Relaxed structures: La2TiCoO6

Hydrostatic pressure was applied to La2TiCoO6. The atoms and the lattice relaxed at each pressure.

La2TiCoO6 (Fm-3m), at 4 GPa, spin-polarized, relaxed in r2SCAN (VASP):
{"group": "Fm-3m", "cell": {"a": 7.77}, "sites": [["Co", "4a", 0, 0, 0], ["La", "8c", 0.25, 0.25, 0.25], ["O", "24e", 0, 0, 0.2534], ["Ti", "4b", 0, 0, 0.5]]}

La2TiCoO6 (Fm-3m), at 4 GPa, spin-polarized, relaxed in PBEsol (Quantum ESPRESSO) (doubtful):
{"group": "Fm-3m", "cell": {"a": 7.647}, "sites": [["Co", "4a", 0, 0, 0], ["La", "8c", 0.25, 0.25, 0.25], ["O", "24e", 0, 0, 0.2498], ["Ti", "4b", 0, 0, 0.5]]}

La2TiCoO6 (Fm-3m), at 8 GPa, spin-polarized, relaxed in r2SCAN (VASP) (doubtful: the run may have ended in a false, metastable or unconverged electronic or spin state):
{"group": "Fm-3m", "cell": {"a": 7.723}, "sites": [["Co", "4a", 0, 0, 0], ["La", "8c", 0.25, 0.25, 0.25], ["O", "24e", 0, 0, 0.2531], ["Ti", "4b", 0, 0, 0.5]]}

La2TiCoO6 (Fm-3m), at 8 GPa, spin-polarized, relaxed in PBEsol (Quantum ESPRESSO) (doubtful):
{"group": "Fm-3m", "cell": {"a": 7.603}, "sites": [["Co", "4a", 0, 0, 0], ["La", "8c", 0.25, 0.25, 0.25], ["O", "24e", 0, 0, 0.2496], ["Ti", "4b", 0, 0, 0.5]]}

La2TiCoO6 (Fm-3m), at 16 GPa, spin-polarized, relaxed in r2SCAN (VASP):
{"group": "Fm-3m", "cell": {"a": 7.582}, "sites": [["Co", "4a", 0, 0, 0], ["La", "8c", 0.25, 0.25, 0.25], ["O", "24e", 0, 0, 0.2503], ["Ti", "4b", 0, 0, 0.5]]}

La2TiCoO6 (Fm-3m), at 16 GPa, spin-polarized, relaxed in PBEsol (Quantum ESPRESSO):
{"group": "Fm-3m", "cell": {"a": 7.522}, "sites": [["Co", "4a", 0, 0, 0], ["La", "8c", 0.25, 0.25, 0.25], ["O", "24e", 0, 0, 0.2491], ["Ti", "4b", 0, 0, 0.5]]}
